Relaxed structures: V2IrCoGe2

In V2IrCoGe2, one V atom in 16 (site 2 of 8) was replaced by Nb or W. All runs used one cell of 48 atoms, in which the atoms and the lattice relaxed.

V2IrCoGe2 (Pm), relaxed in HSE06:
{"group": "Pm", "cell": {"a": 6.895, "b": 3.962, "c": 13.171, "beta": 99.67}, "sites": [["Co", "1a", 0.1965, 0, 0.5731], ["Co", "1a", 0.7018, 0, 0.0663], ["Co", "1a", 0.9449, 0, 0.8148], ["Co", "1b", 0.7006, 0.5, 0.5743], ["Ge", "1a", 0.1404, 0, 0.3935], ["Ge", "1a", 0.3994, 0, 0.1286], ["Ge", "1a", 0.6471, 0, 0.8823], ["Ge", "1a", 0.8834, 0, 0.6315], ["Ge", "1b", 0.1203, 0.5, 0.8737], ["Ge", "1b", 0.3828, 0.5, 0.6258], ["Ge", "1b", 0.642, 0.5, 0.3942], ["Ge", "1b", 0.8762, 0.5, 0.1267], ["Ir", "1a", 0.4518, 0, 0.3222], ["Ir", "1b", 0.1978, 0.5, 0.065], ["Ir", "1b", 0.447, 0.5, 0.8169], ["Ir", "1b", 0.9494, 0.5, 0.3205], ["V", "1a", 0.0005, 0, 0.9998], ["V", "1a", 0.248, 0, 0.7519], ["V", "1a", 0.514, 0, 0.515], ["V", "1a", 0.761, 0, 0.2506], ["V", "1b", 0.0123, 0.5, 0.5148], ["V", "1b", 0.262, 0.5, 0.2553], ["V", "1b", 0.5222, 0.5, 0.0068], ["V", "1b", 0.7666, 0.5, 0.7536]]}

Nb substituting for V (site 2 of 8) in V2IrCoGe2 (Pm), 1 in 16, relaxed in r2SCAN:
48
Lattice="0 -7.9766 0 -6.9442 -3.9883 0.0013 2.2208 3.9883 -13.0727" pbc="T T T"
V -1.113 -1.993 -12.991
V -1.113 1.993 -12.991
Co -0.002 0 -12.253
Ir -3.495 -5.979 -12.23
Co 0.001 -3.988 -12.216
Ir -3.495 -1.997 -12.23
Ge -2.236 -3.988 -11.395
Ge 1.091 -2.021 -11.438
Ge -2.269 0 -11.413
Ge 1.091 2.021 -11.438
V 0.003 -3.988 -9.795
Nb 0.007 0 -9.81
V -3.47 -5.983 -9.734
V -3.47 -1.994 -9.734
Ir -2.303 -3.988 -8.865
Ir 1.183 -2.038 -8.867
Ir 1.183 2.038 -8.867
Ir -2.346 0 -8.847
Ge -4.617 -7.977 -7.872
Ge -1.144 -5.976 -7.911
Ge -4.614 -3.988 -7.919
Ge -1.144 -2.001 -7.911
V -5.779 -9.967 -6.329
V -2.3 -7.977 -6.326
V -5.779 -5.986 -6.329
V -2.298 -3.988 -6.335
Co -1.134 -5.981 -5.558
Co -4.63 -3.988 -5.575
Co -1.134 -1.996 -5.558
Co -4.631 -7.977 -5.548
Ge -3.454 -5.98 -4.883
Ge -3.454 -1.997 -4.883
Ge 0.008 -3.988 -4.81
Ge 0.011 0 -4.816
V -4.672 -7.977 -3.235
V -1.072 -5.984 -3.222
V -4.672 -3.988 -3.244
V -1.072 -1.993 -3.222
Ir -3.435 -5.983 -2.393
Co 0.031 -3.988 -2.423
Ir -3.435 -1.994 -2.393
Co 0.029 0 -2.421
Ge -5.826 -9.97 -1.654
Ge -5.826 -5.984 -1.654
Ge -2.188 -3.988 -1.563
Ge -2.193 -7.977 -1.544
V 0 -3.988 -0.014
V 0.002 0 -0.018

Nb substituting for V (site 2 of 8) in V2IrCoGe2 (Pm), 1 in 16, relaxed in PBEsol:
48
Lattice="0 -7.9395 0 -6.918 -3.9698 -0.0017 2.2068 3.9698 -13.0219" pbc="T T T"
V -1.113 -1.985 -12.943
V -1.113 1.985 -12.943
Ir -3.486 -5.951 -12.187
Co -0.003 -3.97 -12.171
Ir -3.486 -1.989 -12.187
Co -0.005 0 -12.206
Ge -2.227 -3.97 -11.353
Ge 1.081 -2.011 -11.395
Ge -2.259 0 -11.371
Ge 1.081 2.011 -11.395
V -0.001 -3.97 -9.762
Nb 0.004 0 -9.772
V -3.459 -5.953 -9.703
V -3.459 -1.986 -9.703
Ir -2.297 -3.97 -8.835
Ir 1.176 -2.029 -8.835
Ir -2.339 0 -8.816
Ir 1.176 2.029 -8.835
Ge -1.141 -5.948 -7.876
Ge -4.599 -3.97 -7.886
Ge -1.141 -1.992 -7.876
Ge -4.6 -7.94 -7.836
V -5.761 -9.922 -6.304
V -2.293 -7.94 -6.299
V -5.761 -5.957 -6.304
V -2.292 -3.97 -6.31
Co -4.617 -3.97 -5.553
Co -4.617 -7.94 -5.523
Co -1.133 -5.954 -5.534
Co -1.133 -1.986 -5.534
Ge -3.444 -5.951 -4.87
Ge -3.444 -1.988 -4.87
Ge 0.004 -3.97 -4.793
Ge 0.008 0 -4.797
V -4.658 -7.94 -3.224
V -1.072 -5.956 -3.211
V -4.658 -3.97 -3.233
V -1.072 -1.984 -3.211
Ir -3.425 -5.955 -2.385
Co 0.028 -3.97 -2.415
Ir -3.425 -1.985 -2.385
Co 0.027 0 -2.413
Ge -5.812 -9.923 -1.654
Ge -5.812 -5.956 -1.654
Ge -2.178 -3.97 -1.556
Ge -2.182 -7.94 -1.537
V 0.002 -3.97 -0.015
V 0.004 0 -0.019

Nb substituting for V (site 2 of 8) in V2IrCoGe2 (Pm), 1 in 16, relaxed in HSE06:
48
Lattice="0 -7.9475 0 -6.9147 -3.9737 0.0033 2.215 3.9737 -13.0041" pbc="T T T"
V -1.106 -1.985 -12.924
V -1.106 1.985 -12.924
Ir -3.477 -5.958 -12.166
Co 0.005 -3.974 -12.153
Ir -3.477 -1.99 -12.166
Co 0 0 -12.191
Ge 1.088 -2.013 -11.374
Ge 1.088 2.013 -11.374
Ge -2.223 -3.974 -11.331
Ge -2.255 0 -11.35
Nb 0.01 0 -9.757
V -3.454 -5.961 -9.678
V 0.007 -3.974 -9.735
V -3.454 -1.986 -9.678
Ir -2.29 -3.974 -8.808
Ir 1.181 -2.033 -8.814
Ir -2.336 0 -8.794
Ir 1.181 2.033 -8.814
Ge -1.135 -5.958 -7.871
Ge -4.597 -3.974 -7.877
Ge -1.135 -1.99 -7.871
Ge -4.594 -7.947 -7.826
V -5.752 -9.93 -6.296
V -2.288 -7.947 -6.295
V -5.752 -5.965 -6.296
V -2.285 -3.974 -6.303
Co -4.609 -7.947 -5.517
Co -1.127 -5.959 -5.53
Co -4.608 -3.974 -5.545
Co -1.127 -1.988 -5.53
Ge -3.437 -5.958 -4.861
Ge -3.437 -1.99 -4.861
Ge 0.009 -3.974 -4.787
Ge 0.012 0 -4.793
V -4.648 -7.947 -3.215
V -1.069 -5.962 -3.205
V -4.649 -3.974 -3.224
V -1.069 -1.986 -3.205
Ir -3.419 -5.961 -2.381
Co 0.031 -3.974 -2.41
Ir -3.419 -1.987 -2.381
Co 0.03 0 -2.408
Ge -5.802 -9.933 -1.647
Ge -5.802 -5.962 -1.647
Ge -2.177 -3.974 -1.557
Ge -2.182 -7.947 -1.537
V -6.91 -3.974 -0.014
V 0.001 -3.974 -0.012

W substituting for V (site 2 of 8) in V2IrCoGe2 (Pm), 1 in 16, relaxed in r2SCAN:
48
Lattice="0 -7.9706 0 -6.9398 -3.9853 0.0016 2.2198 3.9853 -13.0535" pbc="T T T"
V -1.114 -2 -12.972
V -1.114 2 -12.972
Ir -3.492 -5.974 -12.205
Co -0.001 -3.985 -12.191
Ir -3.492 -1.997 -12.205
Co 0.003 0 -12.187
Ge -2.234 -3.985 -11.376
Ge 1.089 -2.014 -11.423
Ge -2.259 0 -11.402
Ge 1.089 2.014 -11.423
V 0.003 -3.985 -9.778
W 0.004 0 -9.798
V -3.468 -5.978 -9.715
V -3.468 -1.992 -9.715
Ir -2.3 -3.985 -8.855
Ir 1.163 -2.001 -8.874
Ir -2.307 0 -8.854
Ir 1.163 2.001 -8.874
Ge -4.616 -7.971 -7.9
Ge -1.146 -5.965 -7.895
Ge -4.604 -3.985 -7.904
Ge -1.146 -2.005 -7.895
V -5.774 -9.958 -6.321
V -2.302 -7.971 -6.318
V -5.774 -5.983 -6.321
V -2.296 -3.985 -6.317
Co -4.629 -7.971 -5.56
Co -1.132 -5.979 -5.551
Co -4.63 -3.985 -5.568
Co -1.132 -1.992 -5.551
Ge -3.452 -5.977 -4.876
Ge -3.452 -1.994 -4.876
Ge 0.009 -3.985 -4.803
Ge 0.01 0 -4.807
V -4.669 -7.971 -3.235
V -1.072 -5.978 -3.214
V -4.668 -3.985 -3.236
V -1.072 -1.992 -3.214
Ir -3.432 -5.978 -2.385
Co 0.03 -3.985 -2.413
Ir -3.432 -1.992 -2.385
Co 0.03 0 -2.413
Ge -5.823 -9.963 -1.651
Ge -5.823 -5.978 -1.651
Ge -2.189 -7.971 -1.542
Ge -2.189 -3.985 -1.541
V -6.933 -7.971 -0.014
V -6.935 -3.985 -0.016

W substituting for V (site 2 of 8) in V2IrCoGe2 (Pm), 1 in 16, relaxed in PBEsol:
48
Lattice="0 -7.9357 0 -6.9149 -3.9679 -0.0012 2.2068 3.9679 -13.0036" pbc="T T T"
V -1.113 -1.992 -12.924
V -1.113 1.992 -12.924
Ir -3.483 -5.947 -12.163
Ir -3.483 -1.989 -12.163
Co -0.004 -3.968 -12.147
Co 0 0 -12.145
Ge 1.08 -2.006 -11.383
Ge -2.252 0 -11.361
Ge 1.08 2.006 -11.383
Ge -2.226 -3.968 -11.334
W 0.002 0 -9.762
V -3.458 -5.952 -9.683
V 0 -3.968 -9.743
V -3.458 -1.984 -9.683
Ir -2.294 -3.968 -8.824
Ir 1.157 -1.994 -8.84
Ir -2.302 0 -8.821
Ir 1.157 1.994 -8.84
Ge -4.6 -7.936 -7.866
Ge -1.144 -5.939 -7.86
Ge -4.588 -3.968 -7.871
Ge -1.144 -1.997 -7.86
V -5.757 -9.915 -6.297
V -2.296 -7.936 -6.292
V -5.757 -5.957 -6.297
V -2.291 -3.968 -6.292
Co -4.616 -7.936 -5.538
Co -1.131 -5.952 -5.528
Co -4.617 -3.968 -5.547
Co -1.131 -1.983 -5.528
Ge -3.443 -5.95 -4.863
Ge -3.443 -1.985 -4.863
Ge 0.006 -3.968 -4.786
Ge 0.007 0 -4.79
V -4.655 -7.936 -3.224
V -1.072 -5.952 -3.202
V -4.655 -3.968 -3.225
V -1.072 -1.984 -3.202
Ir -3.423 -5.952 -2.378
Co 0.027 -3.968 -2.406
Ir -3.423 -1.983 -2.378
Co 0.028 0 -2.406
Ge -5.808 -9.92 -1.651
Ge -5.808 -5.952 -1.651
Ge -2.179 -7.936 -1.535
Ge -2.18 -3.968 -1.535
V -6.907 -7.936 -0.018
V -6.909 -3.968 -0.019

W substituting for V (site 2 of 8) in V2IrCoGe2 (Pm), 1 in 16, relaxed in HSE06:
48
Lattice="0 -7.9384 0 -6.9118 -3.9692 0.0021 2.2118 3.9692 -12.9891" pbc="T T T"
V -1.111 -1.993 -12.913
V -1.111 1.993 -12.913
Ir -3.476 -5.95 -12.146
Co -0.001 -3.969 -12.13
Ir -3.476 -1.988 -12.146
Co 0.003 0 -12.129
Ge 1.083 -2.005 -11.367
Ge 1.083 2.005 -11.367
Ge -2.223 -3.969 -11.317
Ge -2.247 0 -11.344
V -3.456 -5.955 -9.667
V 0.006 -3.969 -9.724
V -3.456 -1.983 -9.667
W 0.006 0 -9.745
Ir -2.29 -3.969 -8.805
Ir 1.163 -1.998 -8.826
Ir -2.303 0 -8.805
Ir 1.163 1.998 -8.826
Ge -4.597 -7.938 -7.853
Ge -1.137 -5.945 -7.857
Ge -4.588 -3.969 -7.863
Ge -1.137 -1.994 -7.857
V -5.754 -9.917 -6.285
V -2.291 -7.938 -6.288
V -5.754 -5.96 -6.285
V -2.285 -3.969 -6.288
Co -4.614 -7.938 -5.528
Co -1.121 -5.954 -5.526
Co -4.616 -3.969 -5.54
Co -1.121 -1.984 -5.526
Ge -3.436 -5.952 -4.861
Ge -3.436 -1.987 -4.861
Ge 0.007 -3.969 -4.776
Ge 0.009 0 -4.78
V -4.65 -7.938 -3.221
V -1.069 -5.954 -3.196
V -4.65 -3.969 -3.223
V -1.069 -1.984 -3.196
Ir -3.415 -5.955 -2.376
Co 0.029 -3.969 -2.396
Ir -3.415 -1.984 -2.376
Co 0.028 0 -2.396
Ge -5.799 -9.923 -1.647
Ge -5.799 -5.954 -1.647
Ge -2.179 -7.938 -1.533
Ge -2.18 -3.969 -1.533
V -6.904 -7.938 -0.017
V -6.906 -3.969 -0.019
